Trigonal HfMoTi2S8 from first principles

This crystal was modelled from HfZrTi2S8 (P3m1; itself made from HfS2 by substitution) by replacing Zr by Mo.

How was it computed?
r2SCAN+rVV10: meta-GGA DFT, gave the structure
rVV10: plane-wave DFT, relaxed for itself

Computing times, on virtual CPUs of a shared AMD EPYC server
Method | k-points | One run
r2SCAN+rVV10 | 11×11×2 | 74 s on 1 CPU
rVV10 | 11×11×2 | 56 s on 1 CPU
r2SCAN | 11×11×2 | 61 s on 1 CPU
HSE06 | 6×6×1 | 73 s on 2 CPUs
PBEsol+DMFT (w2dynamics) | 12×12×2 | not given
One run is the wall time to compute the 12-atom cell from scratch, at fixed geometry with those k-points, plus any analysis of its bands, orbitals and charges, which differs between methods. DMFT's k-points and times are for primitive cells, which can have fewer atoms, and one run covers its bands and all the iterations of its loop.

A machine-learned potential finds that this structure, once disturbed, distorts and gains at least 31 meV per atom. The formation energy's elemental references include the S8 molecule. The density of states is a broadened average over interpolated bands, and can be 20% or more from the value at the Fermi level itself.

What does the calculation predict?
Property | r2SCAN+rVV10 | rVV10
Formation energy (eV/atom) | −1.423 | −1.289
Volume per atom (Å³) | 19.61 | 20.00
Bulk modulus (GPa) | n/a | 44
Density of states within 0.4 eV of E_F (states/eV per atom) | 0.27 | 0.34
Shear modulus (GPa) | n/a | 30

It has no band gap in r2SCAN+rVV10, and the states at the Fermi level are mainly Mo d, Ti d and S p. Dynamical mean-field theory (PBEsol+DMFT in w2dynamics; U = 3.2 eV and J = 0.53 eV on Mo d; a static U of 3 eV on S p) describes the paramagnet at 600 K. Such results depend on U and J, and some true Mott insulators stay metals. The paramagnet is a Fermi liquid. It has a mass enhancement of 1.2 and no large unscreened d moment.

What is known of its stability?
At 0 K, r2SCAN+rVV10 finds no imaginary vibration at the zone centre.

Where are the atoms?
data_HfMoTi2S8
_symmetry_space_group_name_H-M 'P3m1'
_symmetry_Int_Tables_number 156
_cell_length_a 3.43
_cell_length_b 3.43
_cell_length_c 23.101
_cell_angle_alpha 90
_cell_angle_beta 90
_cell_angle_gamma 120
loop_
_atom_site_label
_atom_site_fract_x
_atom_site_fract_y
_atom_site_fract_z
S1 0.6667 0.3333 0.1904
S2 0.3333 0.6667 0.0639
S3 0.6667 0.3333 0.4339
S4 0.3333 0.6667 0.3115
S5 0.6667 0.3333 0.6833
S6 0.3333 0.6667 0.5591
S7 0.6667 0.3333 0.9428
S8 0.3333 0.6667 0.8152
Ti1 0 0 0.0034
Ti2 0 0 0.2507
Mo1 0 0 0.4964
Hf1 0 0 0.7494